Relaxed structures: W3MoS8

Biaxial strain was applied to W3MoS8 in the (0001) plane. Positive strain is tensile. The atoms and the rest of the lattice relaxed, so that the only stress is the imposed one.

W3MoS8 (P-6m2), +0.75% biaxial strain in the (0001) plane, relaxed in PBE+D3(BJ) (VASP):
{"group": "P-6m2", "cell": {"a": 3.176, "c": 24.17}, "sites": [["Mo", "1e", "2/3", "1/3", 0], ["S", "2h", "1/3", "2/3", 0.0644], ["S", "2h", "1/3", "2/3", 0.4352], ["S", "2i", "2/3", "1/3", 0.1848], ["S", "2i", "2/3", "1/3", 0.3145], ["W", "1f", "2/3", "1/3", 0.5], ["W", "2h", "1/3", "2/3", 0.2497]]}

W3MoS8 (P-6m2), +1.5% biaxial strain in the (0001) plane, relaxed in PBE+D3(BJ) (VASP):
{"group": "P-6m2", "cell": {"a": 3.2, "c": 24.111}, "sites": [["Mo", "1e", "2/3", "1/3", 0], ["S", "2h", "1/3", "2/3", 0.0642], ["S", "2h", "1/3", "2/3", 0.4354], ["S", "2i", "2/3", "1/3", 0.185], ["S", "2i", "2/3", "1/3", 0.3143], ["W", "1f", "2/3", "1/3", 0.5], ["W", "2h", "1/3", "2/3", 0.2497]]}

W3MoS8 (P-6m2), +2.25% biaxial strain in the (0001) plane, relaxed in PBE+D3(BJ) (VASP):
{"group": "P-6m2", "cell": {"a": 3.223, "c": 24.054}, "sites": [["Mo", "1e", "2/3", "1/3", 0], ["S", "2h", "1/3", "2/3", 0.064], ["S", "2h", "1/3", "2/3", 0.4355], ["S", "2i", "2/3", "1/3", 0.1852], ["S", "2i", "2/3", "1/3", 0.3141], ["W", "1f", "2/3", "1/3", 0.5], ["W", "2h", "1/3", "2/3", 0.2497]]}

W3MoS8 (P-6m2), +2.25% biaxial strain in the (0001) plane, other dimensions held, relaxed in PBE+D3(BJ) (VASP):
{"group": "P-6m2", "cell": {"a": 3.223, "c": 24.229}, "sites": [["Mo", "1e", "2/3", "1/3", 0], ["S", "2h", "1/3", "2/3", 0.0636], ["S", "2h", "1/3", "2/3", 0.436], ["S", "2i", "2/3", "1/3", 0.1857], ["S", "2i", "2/3", "1/3", 0.3137], ["W", "1f", "2/3", "1/3", 0.5], ["W", "2h", "1/3", "2/3", 0.2497]]}
